Relaxed structures: FeSi2

Biaxial strain was applied to FeSi2 in the (010) plane. Positive strain is tensile. The atoms and the rest of the lattice relaxed, so that the only stress is the imposed one.

FeSi2 (Cmce), relaxed in HSE06:
{"group": "Cmce", "cell": {"a": 9.779, "b": 7.651, "c": 7.728}, "sites": [["Fe", "8d", 0.216, 0, 0], ["Fe", "8f", 0, 0.1931, 0.185], ["Si", "16g", 0.1269, 0.0439, 0.7272], ["Si", "16g", 0.1284, 0.2268, 0.4495]]}

FeSi2 (Cmce), -1% biaxial strain in the (010) plane, relaxed in HSE06:
{"group": "Cmce", "cell": {"a": 9.68, "b": 7.692, "c": 7.65}, "sites": [["Fe", "8d", 0.2157, 0, 0], ["Fe", "8f", 0, 0.1919, 0.1853], ["Si", "16g", 0.1266, 0.0443, 0.7263], ["Si", "16g", 0.129, 0.227, 0.4486]]}

FeSi2 (Cmce), -1% biaxial strain in the (010) plane, relaxed in PBEsol:
{"group": "Cmce", "cell": {"a": 9.684, "b": 7.751, "c": 7.668}, "sites": [["Fe", "8d", 0.2155, 0, 0], ["Fe", "8f", 0, 0.191, 0.1873], ["Si", "16g", 0.1262, 0.0453, 0.7256], ["Si", "16g", 0.129, 0.2265, 0.4487]]}

FeSi2 (Cmce), -1% biaxial strain in the (010) plane, relaxed in r2SCAN:
{"group": "Cmce", "cell": {"a": 9.716, "b": 7.744, "c": 7.677}, "sites": [["Fe", "8d", 0.2163, 0, 0], ["Fe", "8f", 0, 0.192, 0.1879], ["Si", "16g", 0.1264, 0.0448, 0.7262], ["Si", "16g", 0.1288, 0.2267, 0.4497]]}

FeSi2 (Cmce), -2% biaxial strain in the (010) plane, relaxed in HSE06:
{"group": "Cmce", "cell": {"a": 9.582, "b": 7.733, "c": 7.573}, "sites": [["Fe", "8d", 0.2153, 0, 0], ["Fe", "8f", 0, 0.1908, 0.1855], ["Si", "16g", 0.1263, 0.0446, 0.7254], ["Si", "16g", 0.1295, 0.2272, 0.4477]]}

FeSi2 (Cmce), -2% biaxial strain in the (010) plane, relaxed in PBEsol:
{"group": "Cmce", "cell": {"a": 9.586, "b": 7.794, "c": 7.591}, "sites": [["Fe", "8d", 0.2148, 0, 0], ["Fe", "8f", 0, 0.1901, 0.1871], ["Si", "16g", 0.1259, 0.0456, 0.7246], ["Si", "16g", 0.1297, 0.2267, 0.4475]]}

FeSi2 (Cmce), -2% biaxial strain in the (010) plane, relaxed in r2SCAN:
{"group": "Cmce", "cell": {"a": 9.618, "b": 7.784, "c": 7.6}, "sites": [["Fe", "8d", 0.2157, 0, 0], ["Fe", "8f", 0, 0.191, 0.1878], ["Si", "16g", 0.1261, 0.0451, 0.7253], ["Si", "16g", 0.1294, 0.2268, 0.4487]]}

FeSi2 (Cmce), -3% biaxial strain in the (010) plane, relaxed in HSE06:
{"group": "Cmce", "cell": {"a": 9.485, "b": 7.775, "c": 7.495}, "sites": [["Fe", "8d", 0.2148, 0, 0], ["Fe", "8f", 0, 0.1897, 0.1855], ["Si", "16g", 0.126, 0.045, 0.7245], ["Si", "16g", 0.1301, 0.2274, 0.4466]]}

FeSi2 (Cmce), -3% biaxial strain in the (010) plane, relaxed in PBEsol:
{"group": "Cmce", "cell": {"a": 9.488, "b": 7.837, "c": 7.513}, "sites": [["Fe", "8d", 0.2141, 0, 0], ["Fe", "8f", 0, 0.189, 0.1867], ["Si", "16g", 0.1257, 0.0459, 0.7236], ["Si", "16g", 0.1303, 0.2268, 0.4461]]}

FeSi2 (Cmce), -3% biaxial strain in the (010) plane, relaxed in r2SCAN:
{"group": "Cmce", "cell": {"a": 9.52, "b": 7.825, "c": 7.522}, "sites": [["Fe", "8d", 0.2151, 0, 0], ["Fe", "8f", 0, 0.1899, 0.1876], ["Si", "16g", 0.1258, 0.0455, 0.7244], ["Si", "16g", 0.13, 0.227, 0.4475]]}

FeSi2 (Cmce), -3% biaxial strain in the (010) plane, other dimensions held, relaxed in HSE06:
{"group": "Cmce", "cell": {"a": 9.485, "b": 7.651, "c": 7.495}, "sites": [["Fe", "8d", 0.2144, 0, 0], ["Fe", "8f", 0, 0.19, 0.1845], ["Si", "16g", 0.1262, 0.0454, 0.7247], ["Si", "16g", 0.1298, 0.2268, 0.4466]]}

FeSi2 (Cmce), -3% biaxial strain in the (010) plane, other dimensions held, relaxed in PBEsol:
{"group": "Cmce", "cell": {"a": 9.488, "b": 7.708, "c": 7.513}, "sites": [["Fe", "8d", 0.2138, 0, 0], ["Fe", "8f", 0, 0.1893, 0.1859], ["Si", "16g", 0.1259, 0.0464, 0.7239], ["Si", "16g", 0.13, 0.2262, 0.4463]]}

FeSi2 (Cmce), -3% biaxial strain in the (010) plane, other dimensions held, relaxed in r2SCAN:
{"group": "Cmce", "cell": {"a": 9.52, "b": 7.705, "c": 7.522}, "sites": [["Fe", "8d", 0.2148, 0, 0], ["Fe", "8f", 0, 0.19, 0.1866], ["Si", "16g", 0.126, 0.046, 0.7246], ["Si", "16g", 0.1297, 0.2264, 0.4475]]}
